Relaxed structures: Ni7Mg

Biaxial strain was applied to Ni7Mg in the (001) plane. Positive strain is tensile. The atoms and the rest of the lattice relaxed, so that the only stress is the imposed one.

Ni7Mg (Fm-3m), -1% biaxial strain in the (001) plane, spin-polarized, relaxed in PBEsol (VASP):
{"group": "I4/mmm", "cell": {"a": 4.927, "c": 7.124}, "sites": [["Mg", "2b", 0, 0, 0.5], ["Ni", "2a", 0, 0, 0], ["Ni", "4c", 0, 0.5, 0], ["Ni", "8f", 0.25, 0.25, 0.25]]}

Ni7Mg (Fm-3m), -0.5% biaxial strain in the (001) plane, spin-polarized, relaxed in PBEsol (VASP):
{"group": "I4/mmm", "cell": {"a": 4.952, "c": 7.081}, "sites": [["Mg", "2b", 0, 0, 0.5], ["Ni", "2a", 0, 0, 0], ["Ni", "4c", 0, 0.5, 0], ["Ni", "8f", 0.25, 0.25, 0.25]]}

Ni7Mg (Fm-3m), +0.5% biaxial strain in the (001) plane, spin-polarized, relaxed in PBEsol (VASP):
{"group": "I4/mmm", "cell": {"a": 5.002, "c": 6.994}, "sites": [["Mg", "2b", 0, 0, 0.5], ["Ni", "2a", 0, 0, 0], ["Ni", "4c", 0, 0.5, 0], ["Ni", "8f", 0.25, 0.25, 0.25]]}

Ni7Mg (Fm-3m), +1% biaxial strain in the (001) plane, spin-polarized, relaxed in PBEsol (VASP):
{"group": "I4/mmm", "cell": {"a": 5.026, "c": 6.95}, "sites": [["Mg", "2b", 0, 0, 0.5], ["Ni", "2a", 0, 0, 0], ["Ni", "4c", 0, 0.5, 0], ["Ni", "8f", 0.25, 0.25, 0.25]]}

Ni7Mg (Fm-3m), +1% biaxial strain in the (001) plane, other dimensions held, spin-polarized, relaxed in PBEsol (VASP):
{"group": "I4/mmm", "cell": {"a": 5.026, "c": 7.038}, "sites": [["Mg", "2b", 0, 0, 0.5], ["Ni", "2a", 0, 0, 0], ["Ni", "4c", 0, 0.5, 0], ["Ni", "8f", 0.25, 0.25, 0.25]]}
